Relaxed structures: La3ScO6

One point defect at a time was put into La3ScO6: O vacancy (next to 1 Sc); Sc vacancy (site 1 of 2); Sc vacancy (site 2 of 2). The perfect cell has 40 atoms. Its lattice was held, and the atoms relaxed.

La3ScO6 (R-3), relaxed in r2SCAN:
{"group": "R-3", "cell": {"a": 10.008, "c": 11.426}, "sites": [["La", "18f", 0.0406, 0.2668, 0.2044], ["O", "18f", 0.0271, 0.1815, 0.8865], ["O", "18f", 0.0309, 0.2025, 0.4056], ["Sc", "3a", 0, 0, 0], ["Sc", "3b", 0, 0, 0.5]]}

La3ScO6 (R-3), relaxed in r2SCAN+D3(BJ)-ATM:
{"group": "R-3", "cell": {"a": 9.991, "c": 11.388}, "sites": [["La", "18f", 0.0407, 0.2669, 0.2042], ["O", "18f", 0.0272, 0.1816, 0.8866], ["O", "18f", 0.0307, 0.2023, 0.4054], ["Sc", "3a", 0, 0, 0], ["Sc", "3b", 0, 0, 0.5]]}

A neutral O vacancy (next to 1 Sc) in La3ScO6 (R-3), 40-atom cell, relaxed in r2SCAN:
39
Lattice="5.0038 -2.8889 7.6174 -5.0038 -2.8889 7.6174 0 -5.7779 -7.6174" pbc="T T T"
O -1.159 -7.278 -2.981
O 1.885 -6.04 -2.959
O -0.707 -4.014 -2.988
Sc 0.004 -5.763 -1.905
O 0.692 -7.536 -0.83
O -1.87 -5.509 -0.837
O 1.153 -4.271 -0.829
Sc 0.024 -0.039 0.047
O 3.346 -8.465 1.323
O -3.943 -7.367 1.329
O 0.659 -1.596 1.311
La 0.947 -8.093 1.459
La -2.468 -5.443 1.459
La 1.54 -3.825 1.479
La 4.081 -6.362 2.31
La -1.532 -1.984 2.344
La -2.507 -9.025 2.369
O -1.028 -7.121 2.501
O 1.687 -6.022 2.518
O -0.635 -4.224 2.498
Sc 0 -5.784 3.801
O 0.621 -7.349 5.116
O -1.701 -5.527 5.076
O 1.027 -4.456 5.124
La 1.568 -9.564 5.242
La -4.105 -5.168 5.261
La 2.485 -2.544 5.268
La 2.463 -6.123 6.149
La -1.563 -7.665 6.154
La -0.949 -3.461 6.152
O 3.947 -4.199 6.327
O -3.346 -3.089 6.305
O -1.172 -7.242 8.427
O 1.877 -6.051 8.444
O -0.699 -4.024 8.446
Sc 0.005 -5.779 9.52
O 0.704 -7.538 10.58
O -1.872 -5.524 10.616
O 1.179 -4.29 10.595

A neutral O vacancy (next to 1 Sc) in La3ScO6 (R-3), 40-atom cell, relaxed in PBEsol:
39
Lattice="4.9654 -2.8668 7.5639 -4.9654 -2.8668 7.5639 0 -5.7336 -7.5639" pbc="T T T"
O -1.16 -7.226 -2.954
O -0.702 -3.974 -2.961
O 1.885 -5.997 -2.93
Sc 0.005 -5.717 -1.891
O 0.688 -7.488 -0.832
O -1.864 -5.463 -0.838
O 1.152 -4.231 -0.828
Sc 0.026 -0.044 0.051
O 3.32 -8.4 1.316
O -3.912 -7.311 1.323
O 0.655 -1.585 1.306
La 0.941 -8.03 1.447
La -2.451 -5.401 1.447
La 1.528 -3.798 1.47
La 4.05 -6.315 2.292
La -1.52 -1.97 2.329
La -2.485 -8.957 2.355
O -1.021 -7.068 2.475
O 1.676 -5.977 2.496
O -0.632 -4.191 2.475
Sc -0.001 -5.742 3.774
O -1.691 -5.485 5.045
O 0.615 -7.297 5.087
O 1.02 -4.422 5.095
La 1.558 -9.489 5.203
La -4.075 -5.126 5.223
La 2.462 -2.527 5.229
La -1.551 -7.603 6.114
La 2.444 -6.076 6.106
La -0.943 -3.435 6.109
O 3.914 -4.165 6.276
O -3.322 -3.062 6.252
O -1.169 -7.194 8.372
O 1.872 -6.007 8.391
O -0.696 -3.983 8.392
Sc 0.006 -5.735 9.455
O 0.7 -7.489 10.5
O -1.867 -5.479 10.538
O 1.178 -4.25 10.517

A neutral O vacancy (next to 1 Sc) in La3ScO6 (R-3), 40-atom cell, relaxed in r2SCAN+D3(BJ)-ATM:
39
Lattice="4.9954 -2.8841 7.592 -4.9954 -2.8841 7.592 0 -5.7682 -7.592" pbc="T T T"
O -1.154 -7.265 -2.973
O 1.881 -6.028 -2.951
O -0.706 -4.01 -2.979
Sc 0.003 -5.754 -1.898
O 0.692 -7.521 -0.825
O -1.866 -5.502 -0.833
O 1.149 -4.264 -0.824
Sc 0.022 -0.036 0.044
O 3.338 -8.448 1.315
O -3.937 -7.352 1.321
O 0.657 -1.594 1.304
La 0.945 -8.079 1.457
La -2.465 -5.433 1.457
La 1.538 -3.819 1.477
La 4.074 -6.35 2.301
La -1.53 -1.98 2.332
La -2.504 -9.01 2.357
O -1.028 -7.11 2.494
O 1.685 -6.013 2.512
O -0.634 -4.215 2.492
Sc 0 -5.775 3.789
O 0.62 -7.339 5.098
O -1.698 -5.519 5.059
O 1.027 -4.448 5.106
La 1.564 -9.549 5.228
La -4.097 -5.161 5.248
La 2.483 -2.539 5.254
La -1.56 -7.657 6.132
La 2.46 -6.113 6.125
La -0.947 -3.454 6.129
O 3.939 -4.193 6.307
O -3.339 -3.085 6.285
O -1.167 -7.232 8.398
O 1.873 -6.039 8.414
O -0.7 -4.019 8.417
Sc 0.005 -5.77 9.489
O 0.704 -7.523 10.548
O -1.867 -5.516 10.582
O 1.175 -4.283 10.561

A neutral Sc vacancy (site 1 of 2) in La3ScO6 (R-3), 40-atom cell, spin-polarized, relaxed in r2SCAN:
{"group": "R-3", "cell": {"a": 10.008, "c": 22.852}, "sites": [["La", "18f", 0.0424, 0.2608, 0.9003], ["La", "18f", 0.0468, 0.2688, 0.3996], ["O", "18f", 0.0268, 0.1804, 0.5558], ["O", "18f", 0.0299, 0.1987, 0.7984], ["O", "18f", 0.0299, 0.2022, 0.2973], ["O", "18f", 0.0317, 0.204, 0.0642], ["Sc", "3b", 0, 0, 0.5], ["Sc", "6c", 0, 0, 0.2474]]}

A neutral Sc vacancy (site 1 of 2) in La3ScO6 (R-3), 40-atom cell, spin-polarized, relaxed in PBEsol:
{"group": "R-3", "cell": {"a": 9.931, "c": 22.692}, "sites": [["La", "18f", 0.0421, 0.2595, 0.9003], ["La", "18f", 0.0466, 0.2685, 0.3996], ["O", "18f", 0.0271, 0.1808, 0.5559], ["O", "18f", 0.0297, 0.2027, 0.2972], ["O", "18f", 0.03, 0.199, 0.7981], ["O", "18f", 0.032, 0.2044, 0.0657], ["Sc", "3b", 0, 0, 0.5], ["Sc", "6c", 0, 0, 0.2478]]}

A neutral Sc vacancy (site 1 of 2) in La3ScO6 (R-3), 40-atom cell, spin-polarized, relaxed in r2SCAN+D3(BJ)-ATM:
{"group": "R-3", "cell": {"a": 9.991, "c": 22.776}, "sites": [["La", "18f", 0.0426, 0.2608, 0.9007], ["La", "18f", 0.0469, 0.2689, 0.3997], ["O", "18f", 0.027, 0.1808, 0.5557], ["O", "18f", 0.0298, 0.1988, 0.7986], ["O", "18f", 0.0299, 0.2019, 0.2974], ["O", "18f", 0.0318, 0.204, 0.0633], ["Sc", "3b", 0, 0, 0.5], ["Sc", "6c", 0, 0, 0.2473]]}

A neutral Sc vacancy (site 2 of 2) in La3ScO6 (R-3), 40-atom cell, spin-polarized, relaxed in r2SCAN:
{"group": "R-3", "cell": {"a": 10.008, "c": 22.852}, "sites": [["La", "18f", 0.0394, 0.2596, 0.6487], ["La", "18f", 0.0404, 0.2738, 0.1474], ["O", "18f", 0.0222, 0.1943, 0.5469], ["O", "18f", 0.0265, 0.1788, 0.8135], ["O", "18f", 0.0294, 0.1803, 0.2992], ["O", "18f", 0.0385, 0.2601, 0.0489], ["Sc", "3b", 0, 0, 0.5], ["Sc", "6c", 0, 0, 0.244]]}

A neutral Sc vacancy (site 2 of 2) in La3ScO6 (R-3), 40-atom cell, spin-polarized, relaxed in PBEsol:
{"group": "R-3", "cell": {"a": 9.931, "c": 22.692}, "sites": [["La", "18f", 0.0391, 0.2593, 0.6487], ["La", "18f", 0.0407, 0.274, 0.1472], ["O", "18f", 0.0236, 0.1961, 0.5467], ["O", "18f", 0.0263, 0.1787, 0.8138], ["O", "18f", 0.0291, 0.1805, 0.2995], ["O", "18f", 0.0392, 0.26, 0.0488], ["Sc", "3b", 0, 0, 0.5], ["Sc", "6c", 0, 0, 0.2443]]}

A neutral Sc vacancy (site 2 of 2) in La3ScO6 (R-3), 40-atom cell, spin-polarized, relaxed in r2SCAN+D3(BJ)-ATM:
{"group": "R-3", "cell": {"a": 9.991, "c": 22.776}, "sites": [["La", "18f", 0.0395, 0.2599, 0.6488], ["La", "18f", 0.0405, 0.2736, 0.1476], ["O", "18f", 0.0221, 0.1942, 0.547], ["O", "18f", 0.0266, 0.179, 0.8134], ["O", "18f", 0.0294, 0.1807, 0.2992], ["O", "18f", 0.0379, 0.2585, 0.0489], ["Sc", "3b", 0, 0, 0.5], ["Sc", "6c", 0, 0, 0.2442]]}
